Relaxed structures: TaAsP

The outermost plane of As on both faces of a (100) film of TaAsP was replaced by Si, Sb or Bi. The film has 18 atoms in its cell. They relaxed, at the in-plane lattice that an earlier step gave it.

A (100) film of TaAsP, about 12 Å thick (on the ordered crystal's own axes), relaxed in PBEsol (GPAW):
18
Lattice="7.65 0 0 0 3.2989 0 0 0 23.4159" pbc="T T F"
P 1.071 1.649 6.604
As 4.25 0 6.726
Ta 7.005 0 7.085
Ta 2.943 1.649 8.455
As 5.558 1.649 8.516
P 1.016 0 8.983
P 3.39 0 10.442
As 6.408 1.649 10.848
Ta 1.429 1.649 10.968
Ta 5.083 0 12.448
As 0.104 0 12.568
P 3.121 1.649 12.974
P 5.495 1.649 14.433
As 0.954 0 14.9
Ta 3.569 0 14.961
Ta 7.157 1.649 16.331
As 2.261 1.649 16.69
P 5.441 0 16.812

A (100) film of TaAsP, about 12 Å thick (on the ordered crystal's own axes), with Si for the outermost As, relaxed in PBEsol (GPAW):
18
Lattice="7.65 0 0 0 3.2989 0 0 0 23.2046" pbc="T T F"
P 1.206 1.649 6.445
Si 4.456 0 6.846
Ta 7.142 0 6.926
Ta 2.955 1.649 8.377
As 5.622 1.649 8.368
P 1.021 0 8.927
P 3.387 0 10.355
As 6.411 1.649 10.717
Ta 1.419 1.649 10.871
Ta 5.092 0 12.334
As 0.101 0 12.488
P 3.125 1.649 12.849
P 5.491 1.649 14.278
As 0.89 0 14.836
Ta 3.557 0 14.828
Ta 7.02 1.649 16.278
Si 2.056 1.649 16.359
P 5.305 0 16.759

A (100) film of TaAsP, about 12 Å thick (on the ordered crystal's own axes), with Sb for the outermost As, relaxed in PBEsol (GPAW):
18
Lattice="7.65 0 0 0 3.2989 0 0 0 23.2046" pbc="T T F"
Sb 4.232 0 6.25
P 1.126 1.649 6.249
Ta 7.181 0 7.007
Ta 2.873 1.649 8.316
As 5.567 1.649 8.359
P 1.009 0 8.982
P 3.402 0 10.278
As 6.42 1.649 10.71
Ta 1.446 1.649 10.902
Ta 5.065 0 12.303
As 0.091 0 12.494
P 3.11 1.649 12.927
P 5.503 1.649 14.223
As 0.944 0 14.845
Ta 3.638 0 14.889
Ta 6.981 1.649 16.198
P 5.385 0 16.956
Sb 2.28 1.649 16.955

A (100) film of TaAsP, about 12 Å thick (on the ordered crystal's own axes), with Bi for the outermost As, relaxed in PBEsol (GPAW):
18
Lattice="7.65 0 0 0 3.2989 0 0 0 23.2046" pbc="T T F"
Bi 4.21 0 6.105
P 1.16 1.649 6.145
Ta 7.278 0 7.031
Ta 2.837 1.649 8.306
As 5.576 1.649 8.322
P 1.003 0 9.038
P 3.407 0 10.245
As 6.428 1.649 10.688
Ta 1.457 1.649 10.931
Ta 5.054 0 12.274
As 0.083 0 12.516
P 3.105 1.649 12.959
P 5.508 1.649 14.167
As 0.935 0 14.882
Ta 3.674 0 14.898
Ta 6.883 1.649 16.174
P 5.352 0 17.06
Bi 2.301 1.649 17.1
